Relaxed structures: Co6AgCu

In Co6AgCu, one Co atom in 24 (next to 2 Ag, 8 Co and 2 Cu) was replaced by Fe or Ir. All runs used one cell of 32 atoms, in which the atoms and the lattice relaxed.

Fe substituting for Co (next to 2 Ag, 8 Co and 2 Cu) in Co6AgCu (C2/m), 1 in 24, spin-polarized, relaxed in PBEsol:
32
Lattice="0 7.1111 0 3.1856 -3.5555 -6.4111 -7.9754 0 0.0053" pbc="T T T"
Ag -0.804 -1.795 -6.401
Ag -0.804 1.795 -6.401
Co -3.187 -1.778 -5.516
Co 0.797 0 -5.513
Co -3.187 1.778 -5.516
Co 0.808 3.556 -5.504
Co -1.655 0 -4.756
Co 2.329 -1.776 -4.739
Co 2.329 1.776 -4.739
Co -1.669 3.556 -4.717
Co -3.977 3.556 -3.953
Co 0.012 -1.781 -3.943
Co -3.979 0 -3.947
Co 0.012 1.781 -3.943
Cu -2.391 -1.767 -3.211
Cu 1.593 0 -3.207
Cu -2.391 1.767 -3.211
Cu -6.373 3.556 -3.193
Co -0.808 0 -2.466
Co -4.798 1.771 -2.462
Co -0.807 3.556 -2.463
Co -4.798 5.34 -2.462
Co -3.128 0 -1.674
Co -7.116 1.775 -1.666
Fe -3.141 3.556 -1.662
Co -7.116 5.336 -1.666
Co -5.598 0 -0.892
Co -1.606 1.774 -0.896
Co -5.592 3.556 -0.879
Co -1.606 5.337 -0.896
Ag -0.002 0 -0.002
Ag -0.007 3.556 -0.002

Ir substituting for Co (next to 2 Ag, 8 Co and 2 Cu) in Co6AgCu (C2/m), 1 in 24, spin-polarized, relaxed in PBEsol:
32
Lattice="0 7.1278 0 3.202 -3.5639 -6.4396 -8.0051 0 0.011" pbc="T T T"
Ag -0.817 -1.827 -6.401
Ag -0.817 1.827 -6.401
Co -3.204 -1.759 -5.535
Co 0.786 0 -5.521
Co -3.204 1.759 -5.535
Co 0.842 3.564 -5.531
Co 2.342 -1.784 -4.759
Co -1.65 0 -4.754
Co 2.342 1.784 -4.759
Co -1.682 3.564 -4.744
Co 0.025 -1.784 -3.955
Co -3.999 0 -3.972
Co 0.025 1.784 -3.955
Co -4.001 3.564 -3.994
Cu -2.387 -1.755 -3.235
Cu 1.595 0 -3.225
Cu -2.387 1.755 -3.235
Cu -6.386 3.564 -3.202
Co -0.801 0 -2.468
Co -4.828 1.758 -2.469
Co -0.763 3.564 -2.505
Co -4.828 5.37 -2.469
Co -3.162 0 -1.693
Co -7.14 1.788 -1.669
Ir -3.131 3.564 -1.664
Co -7.14 5.34 -1.669
Co -5.62 0 -0.911
Co -1.607 1.723 -0.884
Co -5.632 3.564 -0.858
Co -1.607 5.405 -0.884
Ag -7.979 0 0.011
Ag -0.035 3.564 -0.012
